Crystal record: TaNbSiO (Imm2)

TaNbSiO was modelled from TaNbSiS (Imm2; itself made from NbP by substitution) by replacing S by O.

How was it computed?
PBEsol: plane-wave DFT (VASP), gave the structure
MACE-MPA-0: machine-learned potential, relaxed for itself

Computing times, on virtual CPUs of a shared server
Method | k-points | One run
PBEsol (VASP) | 12×12×12 | 3 min on 1 CPU
MACE-MPA-0 | n/a | under 1 s on 1 CPU
One run is the wall time to compute the 4-atom cell from scratch, at fixed geometry with those k-points, plus any analysis of its bands, orbitals and charges, which differs between methods.

A machine-learned potential finds that this structure, once disturbed, distorts and gains at least 7 meV per atom. The density of states is a broadened average over interpolated bands, and can be 20% or more from the value at the Fermi level itself. The Fermi velocity is from interpolated bands, which at times puts it 10 to 20% too low.

Where are the atoms?
{"space_group": "Imm2 (No. 44)", "abc_angstrom": [2.829, 3.352, 11.463], "angles": [90, 90, 90], "sites": [["Si", "2a", 0, 0, 0.0927], ["O", "2b", 0.5, 0, 0.3304], ["Nb", "2b", 0, 0.5, 0.263], ["Ta", "2a", 0, 0, 0.4791]]}

What does the calculation predict?
Property | PBEsol | MACE-MPA-0
Formation energy (eV/atom) | −0.884 | −0.755
Volume per atom (Å³) | 13.59 | 14.17
Density of states at E_F (states/eV per atom) | 0.35 | n/a
Mean Fermi velocity (10⁵ m/s) | 3.8 | n/a

It has no band gap in PBEsol, and the states at the Fermi level are mainly Nb d and Ta d.

What is known of its stability?
At 0 K, MACE-MPA-0 finds it unstable, with imaginary vibration at the zone centre (down to 120i cm⁻¹).